Crystal record: TiTaNbO6 (C2/m)

The starting structure is that of Ta2TiO6 (C2/m), with half of the Ta replaced by Nb in one ordered arrangement.

PBEsol: plane-wave DFT (our DFT code), gave the structure
SevenNet-0: machine-learned potential, relaxed for itself
r2SCAN: meta-GGA DFT (VASP), at the PBEsol geometry

Computing times, on virtual CPUs of a shared Intel Xeon (Granite Rapids) server
Method | k-points | One run
PBEsol (our DFT code) | 6×6×5 | 2.9 min on 1 CPU
r2SCAN (VASP) | 6×6×5 | not given
HSE03 (our DFT code) | 3×3×3 | 2.5 min on 4 CPUs
SevenNet-0 | n/a | under 1 s on 1 CPU
One run is the wall time to compute the 18-atom cell from scratch, at fixed geometry with those k-points, plus any analysis of its bands, orbitals and charges, which differs between methods.

The density of states is a broadened average over interpolated bands, and can be 20% or more from the value at the Fermi level itself.

Monoclinic, C2/m (No. 12), with a = 8.924 Å, b = 6.877 Å, c = 7.285 Å, β = 114.7°
O 4i (0.229, 0, 0.028), 4i (0.583, 0, 0.381), 4i (0.107, 0, 0.303), 8j (0.343, 0.296, 0.332), 4g (0, 0.281, 0)
Ti 4i (0.346, 0, 0.331)
Nb 4i (0.650, 0, 0.155)
Ta 2c (0, 0, 1/2), 2a (0, 0, 0)

Property | Method and value
Formation energy (eV/atom) | PBEsol gives −2.828
Volume per atom (Å³) | PBEsol gives 11.29, SevenNet-0 gives 11.81
Bulk modulus (GPa) | SevenNet-0 gives 198
Density of states within 0.4 eV of E_F (states/eV per atom) | PBEsol gives 0.32, r2SCAN gives 0.26

It has no band gap in PBEsol, and the states at the Fermi level are mainly Ti d and Nb d.

At 0 K, SevenNet-0 finds it unstable, with imaginary vibration in a supercell of 72 atoms (down to 30i cm⁻¹).